Relaxed structures: KFeMo2O8

One point defect at a time was put into KFeMo2O8: O vacancy (1-fold site); K interstitial. The perfect cell has 36 atoms. Its lattice was held, and the atoms relaxed.

KFeMo2O8 (P-3m1), spin-polarized, relaxed in r2SCAN:
{"group": "P-3m1", "cell": {"a": 5.685, "c": 7.056}, "sites": [["Fe", "1a", 0, 0, 0], ["K", "1b", 0, 0, 0.5], ["Mo", "2d", "1/3", "2/3", 0.7526], ["O", "2d", "1/3", "2/3", 0.5086], ["O", "6i", 0.1617, 0.3234, 0.8317]]}

KFeMo2O8 (P-3m1), spin-polarized, relaxed in PBEsol:
{"group": "P-3m1", "cell": {"a": 5.681, "c": 7.065}, "sites": [["Fe", "1a", 0, 0, 0], ["K", "1b", 0, 0, 0.5], ["Mo", "2d", "1/3", "2/3", 0.7543], ["O", "2d", "1/3", "2/3", 0.5103], ["O", "6i", 0.1612, 0.3225, 0.8328]]}

KFeMo2O8 (started in P-3m1), spin-polarized, relaxed in r2SCAN+rVV10:
{"group": "P-3", "cell": {"a": 5.665, "c": 6.917}, "sites": [["Fe", "1a", 0, 0, 0], ["K", "1b", 0, 0, 0.5], ["Mo", "2d", "1/3", "2/3", 0.7469], ["O", "2d", "1/3", "2/3", 0.4977], ["O", "6g", 0.1613, 0.323, 0.8286]]}

A neutral O vacancy (1-fold site) in KFeMo2O8 (P-3m1), 36-atom cell, spin-polarized, relaxed in r2SCAN:
{"group": "R3", "cell": {"a": 9.847, "c": 21.169}, "sites": [["Fe", "9b", 0.004, 0.6703, 0.9998], ["K", "9b", 0.026, 0.6897, 0.1675], ["Mo", "3a", 0, 0, 0.0834], ["Mo", "3a", 0, 0, 0.4161], ["Mo", "3a", 0, 0, 0.7431], ["Mo", "9b", 0.0025, 0.3341, 0.5838], ["O", "3a", 0, 0, 0.1651], ["O", "3a", 0, 0, 0.4978], ["O", "9b", 0.0014, 0.5029, 0.9447], ["O", "9b", 0.0014, 0.341, 0.1687], ["O", "9b", 0.0023, 0.83, 0.0569], ["O", "9b", 0.0047, 0.5079, 0.6076], ["O", "9b", 0.1609, 0.6678, 0.3914], ["O", "9b", 0.1611, 0.8276, 0.6114], ["O", "9b", 0.1647, 0.6713, 0.0562]]}

A neutral O vacancy (1-fold site) in KFeMo2O8 (P-3m1), 36-atom cell, spin-polarized, relaxed in PBEsol:
{"group": "R3", "cell": {"a": 9.841, "c": 21.194}, "sites": [["Fe", "9b", 0.0048, 0.6711, 0.9994], ["K", "9b", 0.0286, 0.6912, 0.1674], ["Mo", "3a", 0, 0, 0.0826], ["Mo", "3a", 0, 0, 0.4152], ["Mo", "3a", 0, 0, 0.7438], ["Mo", "9b", 0.0026, 0.3337, 0.5845], ["O", "3a", 0, 0, 0.1643], ["O", "3a", 0, 0, 0.4968], ["O", "9b", 0, 0.5061, 0.2791], ["O", "9b", 0.0005, 0.503, 0.9453], ["O", "9b", 0.0026, 0.8294, 0.0564], ["O", "9b", 0.0029, 0.3427, 0.1694], ["O", "9b", 0.0041, 0.5082, 0.6078], ["O", "9b", 0.1617, 0.6676, 0.391], ["O", "9b", 0.1636, 0.6704, 0.0555]]}

A neutral O vacancy (1-fold site) in KFeMo2O8 (P-3m1), 36-atom cell, spin-polarized, relaxed in r2SCAN+rVV10:
{"group": "R3", "cell": {"a": 9.812, "c": 20.752}, "sites": [["Fe", "9b", 0.0039, 0.6698, 0.9999], ["K", "9b", 0.0216, 0.6852, 0.1673], ["Mo", "3a", 0, 0, 0.0839], ["Mo", "3a", 0, 0, 0.4163], ["Mo", "3a", 0, 0, 0.744], ["Mo", "9b", 0.0021, 0.3339, 0.5836], ["O", "3a", 0, 0, 0.1672], ["O", "3a", 0, 0, 0.4995], ["O", "9b", 0.0022, 0.3408, 0.1668], ["O", "9b", 0.0263, 0.518, 0.278], ["O", "9b", 0.0269, 0.5156, 0.9445], ["O", "9b", 0.0313, 0.5209, 0.6072], ["O", "9b", 0.1729, 0.6913, 0.3922], ["O", "9b", 0.1735, 0.6894, 0.724], ["O", "9b", 0.1778, 0.6962, 0.0561]]}

A neutral K interstitial in KFeMo2O8 (P-3m1), 36-atom cell, spin-polarized, relaxed in r2SCAN:
{"group": "R3", "cell": {"a": 9.847, "c": 21.169}, "sites": [["Fe", "9b", 0.0024, 0.3346, 0.3324], ["K", "3a", 0, 0, 0.7201], ["K", "9b", 0.0001, 0.3245, 0.1671], ["Mo", "3a", 0, 0, 0.2506], ["Mo", "3a", 0, 0, 0.5748], ["Mo", "3a", 0, 0, 0.919], ["Mo", "9b", 0.0054, 0.6713, 0.0841], ["O", "3a", 0, 0, 0.169], ["O", "3a", 0, 0, 0.4932], ["O", "3a", 0, 0, 0.837], ["O", "9b", 0.0001, 0.4931, 0.7218], ["O", "9b", 0.0011, 0.6581, 0.8322], ["O", "9b", 0.0049, 0.1737, 0.2773], ["O", "9b", 0.0064, 0.5009, 0.3912], ["O", "9b", 0.1648, 0.4932, 0.6116], ["O", "9b", 0.1656, 0.4989, 0.273], ["O", "9b", 0.1658, 0.3396, 0.3918]]}

A neutral K interstitial in KFeMo2O8 (P-3m1), 36-atom cell, spin-polarized, relaxed in PBEsol:
{"group": "R3", "cell": {"a": 9.841, "c": 21.194}, "sites": [["Fe", "9b", 0.0024, 0.3348, 0.3323], ["K", "3a", 0, 0, 0.7211], ["K", "9b", 0.0025, 0.3239, 0.167], ["Mo", "3a", 0, 0, 0.2515], ["Mo", "3a", 0, 0, 0.5759], ["Mo", "3a", 0, 0, 0.9194], ["Mo", "9b", 0.0053, 0.6712, 0.0832], ["O", "3a", 0, 0, 0.1699], ["O", "3a", 0, 0, 0.4943], ["O", "3a", 0, 0, 0.8374], ["O", "9b", 0.0015, 0.657, 0.8313], ["O", "9b", 0.005, 0.1743, 0.2779], ["O", "9b", 0.0063, 0.5001, 0.3907], ["O", "9b", 0.1595, 0.3334, 0.0542], ["O", "9b", 0.1643, 0.4928, 0.612], ["O", "9b", 0.1651, 0.3396, 0.3914], ["O", "9b", 0.1651, 0.4983, 0.2739]]}

A neutral K interstitial in KFeMo2O8 (P-3m1), 36-atom cell, spin-polarized, relaxed in r2SCAN+rVV10:
{"group": "R3", "cell": {"a": 9.812, "c": 20.752}, "sites": [["Fe", "9b", 0.0032, 0.3348, 0.3325], ["K", "3a", 0, 0, 0.7176], ["K", "9b", 0.009, 0.339, 0.8338], ["Mo", "3a", 0, 0, 0.2488], ["Mo", "3a", 0, 0, 0.5719], ["Mo", "3a", 0, 0, 0.9186], ["Mo", "9b", 0.0056, 0.6714, 0.086], ["O", "3a", 0, 0, 0.1655], ["O", "3a", 0, 0, 0.4886], ["O", "3a", 0, 0, 0.8349], ["O", "9b", 0.0011, 0.6589, 0.8359], ["O", "9b", 0.0049, 0.1739, 0.2764], ["O", "9b", 0.0067, 0.5012, 0.3919], ["O", "9b", 0.1592, 0.3334, 0.0564], ["O", "9b", 0.1644, 0.4925, 0.6114], ["O", "9b", 0.1656, 0.4988, 0.2713], ["O", "9b", 0.1657, 0.3398, 0.3928]]}
